Relaxed structures: Ga2AlP3

Hydrostatic pressure was applied to Ga2AlP3. The atoms and the lattice relaxed at each pressure.

Ga2AlP3 (Cm), relaxed in PBEsol+D3 (GPAW):
{"group": "Cm", "cell": {"a": 14.325, "b": 3.846, "c": 9.196, "beta": 105.93}, "sites": [["Al", "2a", 0.1107, 0, 0.2222], ["Al", "2a", 0.4442, 0, 0.8891], ["Ga", "2a", 0.0561, 0, 0.6112], ["Ga", "2a", 0.2225, 0.5, 0.9441], ["Ga", "2a", 0.278, 0.5, 0.5556], ["Ga", "2a", 0.3889, 0, 0.2774], ["P", "2a", 0.0138, 0.5, 0.1529], ["P", "2a", 0.0685, 0.5, 0.7646], ["P", "2a", 0.1801, 0, 0.4856], ["P", "2a", 0.235, 0, 0.098], ["P", "2a", 0.3475, 0.5, 0.8203], ["P", "2a", 0.4026, 0.5, 0.431]]}

Ga2AlP3 (Cm), relaxed in WC (SIESTA):
{"group": "Cm", "cell": {"a": 14.383, "b": 3.865, "c": 9.236, "beta": 105.87}, "sites": [["Al", "2a", 0.1107, 0, 0.2224], ["Al", "2a", 0.4441, 0, 0.889], ["Ga", "2a", 0.0562, 0, 0.6111], ["Ga", "2a", 0.2225, 0.5, 0.9439], ["Ga", "2a", 0.278, 0.5, 0.5557], ["Ga", "2a", 0.3886, 0, 0.2778], ["P", "2a", 0.0134, 0.5, 0.1534], ["P", "2a", 0.0689, 0.5, 0.7642], ["P", "2a", 0.1805, 0, 0.4862], ["P", "2a", 0.2354, 0, 0.0975], ["P", "2a", 0.3471, 0.5, 0.8196], ["P", "2a", 0.4027, 0.5, 0.4311]]}

Ga2AlP3 (Cm), at 1 GPa, relaxed in r2SCAN (VASP):
{"group": "Cm", "cell": {"a": 14.272, "b": 3.835, "c": 9.167, "beta": 105.88}, "sites": [["Al", "2a", 0.1107, 0, 0.2225], ["Al", "2a", 0.4441, 0, 0.8888], ["Ga", "2a", 0.0563, 0, 0.6111], ["Ga", "2a", 0.2224, 0.5, 0.9441], ["Ga", "2a", 0.2781, 0.5, 0.5556], ["Ga", "2a", 0.3886, 0, 0.2779], ["P", "2a", 0.0133, 0.5, 0.1533], ["P", "2a", 0.069, 0.5, 0.7641], ["P", "2a", 0.1806, 0, 0.4864], ["P", "2a", 0.2354, 0, 0.0975], ["P", "2a", 0.3469, 0.5, 0.8195], ["P", "2a", 0.4027, 0.5, 0.4311]]}

Ga2AlP3 (Cm), at 1 GPa, relaxed in PBEsol (VASP):
{"group": "Cm", "cell": {"a": 14.242, "b": 3.828, "c": 9.147, "beta": 105.86}, "sites": [["Al", "2a", 0.1108, 0, 0.2226], ["Al", "2a", 0.4441, 0, 0.8888], ["Ga", "2a", 0.0562, 0, 0.6111], ["Ga", "2a", 0.2225, 0.5, 0.944], ["Ga", "2a", 0.2779, 0.5, 0.5554], ["Ga", "2a", 0.3885, 0, 0.2782], ["P", "2a", 0.013, 0.5, 0.1537], ["P", "2a", 0.0693, 0.5, 0.7639], ["P", "2a", 0.1807, 0, 0.4868], ["P", "2a", 0.2357, 0, 0.0972], ["P", "2a", 0.3466, 0.5, 0.8191], ["P", "2a", 0.4027, 0.5, 0.4312]]}

Ga2AlP3 (Cm), at 1 GPa, relaxed in PBEsol+D3 (GPAW):
{"group": "Cm", "cell": {"a": 14.276, "b": 3.832, "c": 9.163, "beta": 105.95}, "sites": [["Al", "2a", 0.1107, 0, 0.2222], ["Al", "2a", 0.4442, 0, 0.8891], ["Ga", "2a", 0.0562, 0, 0.6111], ["Ga", "2a", 0.2225, 0.5, 0.9441], ["Ga", "2a", 0.278, 0.5, 0.5555], ["Ga", "2a", 0.3889, 0, 0.2774], ["P", "2a", 0.0138, 0.5, 0.1529], ["P", "2a", 0.0685, 0.5, 0.7647], ["P", "2a", 0.1801, 0, 0.4856], ["P", "2a", 0.235, 0, 0.098], ["P", "2a", 0.3475, 0.5, 0.8203], ["P", "2a", 0.4026, 0.5, 0.431]]}

Ga2AlP3 (Cm), at 1 GPa, relaxed in WC (SIESTA):
{"group": "Cm", "cell": {"a": 14.329, "b": 3.85, "c": 9.2, "beta": 105.89}, "sites": [["Al", "2a", 0.1107, 0, 0.2224], ["Al", "2a", 0.4441, 0, 0.889], ["Ga", "2a", 0.0562, 0, 0.6111], ["Ga", "2a", 0.2225, 0.5, 0.9439], ["Ga", "2a", 0.278, 0.5, 0.5557], ["Ga", "2a", 0.3886, 0, 0.2778], ["P", "2a", 0.0134, 0.5, 0.1534], ["P", "2a", 0.0689, 0.5, 0.7642], ["P", "2a", 0.1805, 0, 0.4863], ["P", "2a", 0.2353, 0, 0.0974], ["P", "2a", 0.3471, 0.5, 0.8197], ["P", "2a", 0.4027, 0.5, 0.4311]]}

Ga2AlP3 (Cm), at 2 GPa, relaxed in r2SCAN (VASP):
{"group": "Cm", "cell": {"a": 14.223, "b": 3.821, "c": 9.135, "beta": 105.89}, "sites": [["Al", "2a", 0.1107, 0, 0.2225], ["Al", "2a", 0.4441, 0, 0.8888], ["Ga", "2a", 0.0562, 0, 0.6111], ["Ga", "2a", 0.2224, 0.5, 0.9441], ["Ga", "2a", 0.2781, 0.5, 0.5556], ["Ga", "2a", 0.3886, 0, 0.2779], ["P", "2a", 0.0133, 0.5, 0.1533], ["P", "2a", 0.069, 0.5, 0.7641], ["P", "2a", 0.1806, 0, 0.4864], ["P", "2a", 0.2354, 0, 0.0975], ["P", "2a", 0.3469, 0.5, 0.8195], ["P", "2a", 0.4027, 0.5, 0.4312]]}

Ga2AlP3 (Cm), at 2 GPa, relaxed in PBEsol (VASP):
{"group": "Cm", "cell": {"a": 14.192, "b": 3.813, "c": 9.114, "beta": 105.87}, "sites": [["Al", "2a", 0.1108, 0, 0.2225], ["Al", "2a", 0.4441, 0, 0.8888], ["Ga", "2a", 0.0562, 0, 0.6111], ["Ga", "2a", 0.2225, 0.5, 0.944], ["Ga", "2a", 0.2779, 0.5, 0.5554], ["Ga", "2a", 0.3885, 0, 0.2782], ["P", "2a", 0.013, 0.5, 0.1537], ["P", "2a", 0.0693, 0.5, 0.7639], ["P", "2a", 0.1807, 0, 0.4869], ["P", "2a", 0.2357, 0, 0.0972], ["P", "2a", 0.3466, 0.5, 0.8191], ["P", "2a", 0.4027, 0.5, 0.4313]]}

Ga2AlP3 (Cm), at 2 GPa, relaxed in PBEsol+D3 (GPAW):
{"group": "Cm", "cell": {"a": 14.229, "b": 3.818, "c": 9.132, "beta": 105.97}, "sites": [["Al", "2a", 0.1107, 0, 0.2222], ["Al", "2a", 0.4443, 0, 0.8891], ["Ga", "2a", 0.0562, 0, 0.6111], ["Ga", "2a", 0.2225, 0.5, 0.9441], ["Ga", "2a", 0.2781, 0.5, 0.5555], ["Ga", "2a", 0.3889, 0, 0.2773], ["P", "2a", 0.0137, 0.5, 0.153], ["P", "2a", 0.0685, 0.5, 0.7647], ["P", "2a", 0.1801, 0, 0.4857], ["P", "2a", 0.235, 0, 0.098], ["P", "2a", 0.3475, 0.5, 0.8203], ["P", "2a", 0.4026, 0.5, 0.431]]}

Ga2AlP3 (Cm), at 2 GPa, relaxed in WC (SIESTA):
{"group": "Cm", "cell": {"a": 14.278, "b": 3.834, "c": 9.166, "beta": 105.92}, "sites": [["Al", "2a", 0.1107, 0, 0.2224], ["Al", "2a", 0.4442, 0, 0.889], ["Ga", "2a", 0.0563, 0, 0.6111], ["Ga", "2a", 0.2225, 0.5, 0.9439], ["Ga", "2a", 0.278, 0.5, 0.5556], ["Ga", "2a", 0.3886, 0, 0.2778], ["P", "2a", 0.0133, 0.5, 0.1534], ["P", "2a", 0.0689, 0.5, 0.7642], ["P", "2a", 0.1805, 0, 0.4863], ["P", "2a", 0.2353, 0, 0.0975], ["P", "2a", 0.347, 0.5, 0.8196], ["P", "2a", 0.4027, 0.5, 0.4312]]}

Ga2AlP3 (Cm), at 3 GPa, relaxed in r2SCAN (VASP):
{"group": "Cm", "cell": {"a": 14.176, "b": 3.808, "c": 9.105, "beta": 105.9}, "sites": [["Al", "2a", 0.1107, 0, 0.2225], ["Al", "2a", 0.4441, 0, 0.8888], ["Ga", "2a", 0.0562, 0, 0.6111], ["Ga", "2a", 0.2225, 0.5, 0.9441], ["Ga", "2a", 0.278, 0.5, 0.5556], ["Ga", "2a", 0.3887, 0, 0.2779], ["P", "2a", 0.0132, 0.5, 0.1533], ["P", "2a", 0.069, 0.5, 0.7642], ["P", "2a", 0.1805, 0, 0.4864], ["P", "2a", 0.2354, 0, 0.0976], ["P", "2a", 0.3468, 0.5, 0.8195], ["P", "2a", 0.4027, 0.5, 0.4312]]}

Ga2AlP3 (Cm), at 3 GPa, relaxed in PBEsol (VASP):
{"group": "Cm", "cell": {"a": 14.144, "b": 3.8, "c": 9.083, "beta": 105.89}, "sites": [["Al", "2a", 0.1108, 0, 0.2225], ["Al", "2a", 0.4442, 0, 0.8888], ["Ga", "2a", 0.0562, 0, 0.6111], ["Ga", "2a", 0.2225, 0.5, 0.944], ["Ga", "2a", 0.278, 0.5, 0.5553], ["Ga", "2a", 0.3885, 0, 0.2782], ["P", "2a", 0.0129, 0.5, 0.1538], ["P", "2a", 0.0693, 0.5, 0.7639], ["P", "2a", 0.1807, 0, 0.4869], ["P", "2a", 0.2357, 0, 0.0972], ["P", "2a", 0.3465, 0.5, 0.819], ["P", "2a", 0.4027, 0.5, 0.4313]]}

Ga2AlP3 (Cm), at 3 GPa, relaxed in PBEsol+D3 (GPAW):
{"group": "Cm", "cell": {"a": 14.184, "b": 3.805, "c": 9.102, "beta": 106.0}, "sites": [["Al", "2a", 0.1107, 0, 0.2222], ["Al", "2a", 0.4443, 0, 0.8891], ["Ga", "2a", 0.0563, 0, 0.6111], ["Ga", "2a", 0.2225, 0.5, 0.9441], ["Ga", "2a", 0.2781, 0.5, 0.5555], ["Ga", "2a", 0.389, 0, 0.2773], ["P", "2a", 0.0137, 0.5, 0.153], ["P", "2a", 0.0684, 0.5, 0.7647], ["P", "2a", 0.1801, 0, 0.4857], ["P", "2a", 0.2349, 0, 0.0981], ["P", "2a", 0.3474, 0.5, 0.8203], ["P", "2a", 0.4026, 0.5, 0.431]]}

Ga2AlP3 (Cm), at 3 GPa, relaxed in WC (SIESTA):
{"group": "Cm", "cell": {"a": 14.228, "b": 3.82, "c": 9.134, "beta": 105.93}, "sites": [["Al", "2a", 0.1107, 0, 0.2224], ["Al", "2a", 0.4442, 0, 0.889], ["Ga", "2a", 0.0563, 0, 0.611], ["Ga", "2a", 0.2226, 0.5, 0.9439], ["Ga", "2a", 0.278, 0.5, 0.5556], ["Ga", "2a", 0.3886, 0, 0.2778], ["P", "2a", 0.0132, 0.5, 0.1535], ["P", "2a", 0.0689, 0.5, 0.7642], ["P", "2a", 0.1805, 0, 0.4863], ["P", "2a", 0.2353, 0, 0.0975], ["P", "2a", 0.347, 0.5, 0.8196], ["P", "2a", 0.4026, 0.5, 0.4312]]}

Ga2AlP3 (Cm), at 4 GPa, relaxed in r2SCAN (VASP):
{"group": "Cm", "cell": {"a": 14.134, "b": 3.796, "c": 9.075, "beta": 105.91}, "sites": [["Al", "2a", 0.1108, 0, 0.2225], ["Al", "2a", 0.4442, 0, 0.8888], ["Ga", "2a", 0.0563, 0, 0.6109], ["Ga", "2a", 0.2224, 0.5, 0.944], ["Ga", "2a", 0.2781, 0.5, 0.5557], ["Ga", "2a", 0.3886, 0, 0.2779], ["P", "2a", 0.0132, 0.5, 0.1535], ["P", "2a", 0.069, 0.5, 0.764], ["P", "2a", 0.1806, 0, 0.4865], ["P", "2a", 0.2354, 0, 0.0975], ["P", "2a", 0.3469, 0.5, 0.8196], ["P", "2a", 0.4026, 0.5, 0.4312]]}

Ga2AlP3 (Cm), at 4 GPa, relaxed in PBEsol (VASP):
{"group": "Cm", "cell": {"a": 14.099, "b": 3.787, "c": 9.053, "beta": 105.9}, "sites": [["Al", "2a", 0.1108, 0, 0.2225], ["Al", "2a", 0.4442, 0, 0.8888], ["Ga", "2a", 0.0563, 0, 0.611], ["Ga", "2a", 0.2226, 0.5, 0.944], ["Ga", "2a", 0.278, 0.5, 0.5553], ["Ga", "2a", 0.3885, 0, 0.2782], ["P", "2a", 0.0129, 0.5, 0.1538], ["P", "2a", 0.0693, 0.5, 0.7639], ["P", "2a", 0.1807, 0, 0.4869], ["P", "2a", 0.2356, 0, 0.0972], ["P", "2a", 0.3465, 0.5, 0.819], ["P", "2a", 0.4027, 0.5, 0.4313]]}

Ga2AlP3 (Cm), at 4 GPa, relaxed in PBEsol+D3 (GPAW):
{"group": "Cm", "cell": {"a": 14.142, "b": 3.793, "c": 9.074, "beta": 106.02}, "sites": [["Al", "2a", 0.1107, 0, 0.2221], ["Al", "2a", 0.4443, 0, 0.8891], ["Ga", "2a", 0.0563, 0, 0.6111], ["Ga", "2a", 0.2225, 0.5, 0.944], ["Ga", "2a", 0.2781, 0.5, 0.5554], ["Ga", "2a", 0.389, 0, 0.2773], ["P", "2a", 0.0137, 0.5, 0.153], ["P", "2a", 0.0684, 0.5, 0.7647], ["P", "2a", 0.1801, 0, 0.4857], ["P", "2a", 0.2349, 0, 0.0981], ["P", "2a", 0.3474, 0.5, 0.8204], ["P", "2a", 0.4026, 0.5, 0.431]]}

Ga2AlP3 (Cm), at 4 GPa, relaxed in WC (SIESTA):
{"group": "Cm", "cell": {"a": 14.181, "b": 3.807, "c": 9.103, "beta": 105.94}, "sites": [["Al", "2a", 0.1107, 0, 0.2223], ["Al", "2a", 0.4442, 0, 0.889], ["Ga", "2a", 0.0563, 0, 0.611], ["Ga", "2a", 0.2226, 0.5, 0.9438], ["Ga", "2a", 0.278, 0.5, 0.5555], ["Ga", "2a", 0.3886, 0, 0.2779], ["P", "2a", 0.0132, 0.5, 0.1536], ["P", "2a", 0.0689, 0.5, 0.7642], ["P", "2a", 0.1805, 0, 0.4863], ["P", "2a", 0.2353, 0, 0.0975], ["P", "2a", 0.347, 0.5, 0.8196], ["P", "2a", 0.4026, 0.5, 0.4312]]}
